Relaxed structures: ZnSnP2

In ZnSnP2, one Sn atom in 10 was replaced by Mg, Se or Pt. All runs used one cell of 40 atoms, in which the atoms and the lattice relaxed.

ZnSnP2 (I-42d), relaxed in r2SCAN+D3(BJ):
{"group": "I-42d", "cell": {"a": 5.621, "c": 11.27}, "sites": [["P", "8d", 0.2277, 0.75, 0.125], ["Sn", "4b", 0, 0, 0.5], ["Zn", "4a", 0, 0, 0]]}

Mg substituting for Sn in ZnSnP2 (I-42d), 1 in 10, spin-polarized, relaxed in r2SCAN:
{"group": "I-4", "cell": {"a": 12.581, "c": 11.373}, "sites": [["Mg", "2a", 0, 0, 0], ["P", "8g", 0.0411, 0.3534, 0.1262], ["P", "8g", 0.0446, 0.8416, 0.874], ["P", "8g", 0.0543, 0.8587, 0.3747], ["P", "8g", 0.0593, 0.3463, 0.6234], ["P", "8g", 0.2391, 0.7555, 0.1239], ["Sn", "2d", 0, 0.5, 0.75], ["Sn", "8g", 0.101, 0.6997, 0.4995], ["Sn", "8g", 0.1028, 0.197, 0.2495], ["Zn", "2b", 0, 0, 0.5], ["Zn", "2c", 0, 0.5, 0.25], ["Zn", "8g", 0.0978, 0.7028, 0.998], ["Zn", "8g", 0.0978, 0.2007, 0.75]]}

Mg substituting for Sn in ZnSnP2 (I-42d), 1 in 10, spin-polarized, relaxed in PBEsol:
{"group": "I-4", "cell": {"a": 12.512, "c": 11.335}, "sites": [["Mg", "2a", 0, 0, 0], ["P", "8g", 0.0401, 0.3538, 0.1264], ["P", "8g", 0.0438, 0.8408, 0.8741], ["P", "8g", 0.0549, 0.8598, 0.3747], ["P", "8g", 0.0604, 0.3459, 0.6231], ["P", "8g", 0.2378, 0.756, 0.1239], ["Sn", "2d", 0, 0.5, 0.75], ["Sn", "8g", 0.1011, 0.6997, 0.4996], ["Sn", "8g", 0.1029, 0.1969, 0.2496], ["Zn", "2b", 0, 0, 0.5], ["Zn", "2c", 0, 0.5, 0.25], ["Zn", "8g", 0.0975, 0.7027, 0.9981], ["Zn", "8g", 0.098, 0.201, 0.7496]]}

Mg substituting for Sn in ZnSnP2 (I-42d), 1 in 10, spin-polarized, relaxed in r2SCAN+D3(BJ):
{"group": "I-4", "cell": {"a": 12.514, "c": 11.318}, "sites": [["Mg", "2a", 0, 0, 0], ["P", "8g", 0.0408, 0.3535, 0.1263], ["P", "8g", 0.0442, 0.8416, 0.8742], ["P", "8g", 0.0545, 0.859, 0.3748], ["P", "8g", 0.0596, 0.3462, 0.6233], ["P", "8g", 0.2389, 0.7555, 0.124], ["Sn", "2d", 0, 0.5, 0.75], ["Sn", "8g", 0.101, 0.6997, 0.4995], ["Sn", "8g", 0.1027, 0.1969, 0.2494], ["Zn", "2b", 0, 0, 0.5], ["Zn", "2c", 0, 0.5, 0.25], ["Zn", "8g", 0.0977, 0.7028, 0.9981], ["Zn", "8g", 0.0979, 0.2008, 0.7499]]}

Se substituting for Sn in ZnSnP2 (I-42d), 1 in 10, relaxed in r2SCAN:
{"group": "I-4", "cell": {"a": 12.637, "c": 11.326}, "sites": [["P", "8g", 0.0416, 0.3545, 0.125], ["P", "8g", 0.0458, 0.8387, 0.8738], ["P", "8g", 0.0541, 0.8587, 0.375], ["P", "8g", 0.059, 0.3456, 0.6253], ["P", "8g", 0.2412, 0.754, 0.1251], ["Se", "2a", 0, 0, 0], ["Sn", "2d", 0, 0.5, 0.75], ["Sn", "8g", 0.1, 0.7001, 0.5003], ["Sn", "8g", 0.1, 0.1996, 0.2494], ["Zn", "2b", 0, 0, 0.5], ["Zn", "2c", 0, 0.5, 0.25], ["Zn", "8g", 0.1, 0.6998, 0.0008], ["Zn", "8g", 0.1007, 0.1996, 0.7499]]}

Se substituting for Sn in ZnSnP2 (I-42d), 1 in 10, relaxed in PBEsol:
{"group": "I-4", "cell": {"a": 12.571, "c": 11.275}, "sites": [["P", "8g", 0.0405, 0.3552, 0.125], ["P", "8g", 0.045, 0.8383, 0.8748], ["P", "8g", 0.0546, 0.8598, 0.3749], ["P", "8g", 0.0603, 0.345, 0.6256], ["P", "8g", 0.2404, 0.7544, 0.1252], ["Se", "2a", 0, 0, 0], ["Sn", "2d", 0, 0.5, 0.75], ["Sn", "8g", 0.0998, 0.7002, 0.5003], ["Sn", "8g", 0.0999, 0.1994, 0.249], ["Zn", "2b", 0, 0, 0.5], ["Zn", "2c", 0, 0.5, 0.25], ["Zn", "8g", 0.1001, 0.6997, 0.0009], ["Zn", "8g", 0.1006, 0.1994, 0.7503]]}

Se substituting for Sn in ZnSnP2 (I-42d), 1 in 10, relaxed in r2SCAN+D3(BJ):
{"group": "I-4", "cell": {"a": 12.572, "c": 11.267}, "sites": [["P", "8g", 0.0413, 0.3547, 0.125], ["P", "8g", 0.0456, 0.8385, 0.874], ["P", "8g", 0.0542, 0.8589, 0.375], ["P", "8g", 0.0593, 0.3455, 0.6254], ["P", "8g", 0.241, 0.7541, 0.1251], ["Se", "2a", 0, 0, 0], ["Sn", "2d", 0, 0.5, 0.75], ["Sn", "8g", 0.0999, 0.1995, 0.2492], ["Sn", "8g", 0.0999, 0.7002, 0.5003], ["Zn", "2b", 0, 0, 0.5], ["Zn", "2c", 0, 0.5, 0.25], ["Zn", "8g", 0.1, 0.6998, 0.0008], ["Zn", "8g", 0.1007, 0.1995, 0.75]]}

Pt substituting for Sn in ZnSnP2 (I-42d), 1 in 10, relaxed in r2SCAN:
{"group": "I-4", "cell": {"a": 12.619, "c": 11.155}, "sites": [["P", "8g", 0.0415, 0.3555, 0.1235], ["P", "8g", 0.0424, 0.8482, 0.8932], ["P", "8g", 0.0538, 0.8606, 0.3706], ["P", "8g", 0.0582, 0.3423, 0.6289], ["P", "8g", 0.2432, 0.7516, 0.1255], ["Pt", "2a", 0, 0, 0], ["Sn", "2d", 0, 0.5, 0.75], ["Sn", "8g", 0.0989, 0.7025, 0.4986], ["Sn", "8g", 0.1003, 0.1958, 0.2419], ["Zn", "2b", 0, 0, 0.5], ["Zn", "2c", 0, 0.5, 0.25], ["Zn", "8g", 0.0981, 0.1978, 0.7587], ["Zn", "8g", 0.1016, 0.6975, 0.9997]]}

Pt substituting for Sn in ZnSnP2 (I-42d), 1 in 10, relaxed in PBEsol:
{"group": "I-4", "cell": {"a": 12.551, "c": 11.131}, "sites": [["P", "8g", 0.0403, 0.3557, 0.1236], ["P", "8g", 0.0414, 0.8481, 0.8934], ["P", "8g", 0.0544, 0.8619, 0.3705], ["P", "8g", 0.0593, 0.3417, 0.6288], ["P", "8g", 0.2416, 0.7524, 0.1251], ["Pt", "2a", 0, 0, 0], ["Sn", "2d", 0, 0.5, 0.75], ["Sn", "8g", 0.0991, 0.7024, 0.4984], ["Sn", "8g", 0.1008, 0.1953, 0.242], ["Zn", "2b", 0, 0, 0.5], ["Zn", "2c", 0, 0.5, 0.25], ["Zn", "8g", 0.0977, 0.1979, 0.7588], ["Zn", "8g", 0.1014, 0.6975, 0.999]]}

Pt substituting for Sn in ZnSnP2 (I-42d), 1 in 10, relaxed in r2SCAN+D3(BJ):
{"group": "I-4", "cell": {"a": 12.558, "c": 11.109}, "sites": [["P", "8g", 0.0412, 0.3555, 0.1237], ["P", "8g", 0.0422, 0.8478, 0.893], ["P", "8g", 0.0541, 0.8611, 0.3706], ["P", "8g", 0.0584, 0.3421, 0.6288], ["P", "8g", 0.2425, 0.7518, 0.1253], ["Pt", "2a", 0, 0, 0], ["Sn", "2d", 0, 0.5, 0.75], ["Sn", "8g", 0.0991, 0.7025, 0.4985], ["Sn", "8g", 0.1006, 0.1955, 0.242], ["Zn", "2b", 0, 0, 0.5], ["Zn", "2c", 0, 0.5, 0.25], ["Zn", "8g", 0.0978, 0.1979, 0.7588], ["Zn", "8g", 0.1015, 0.6972, 0.9994]]}
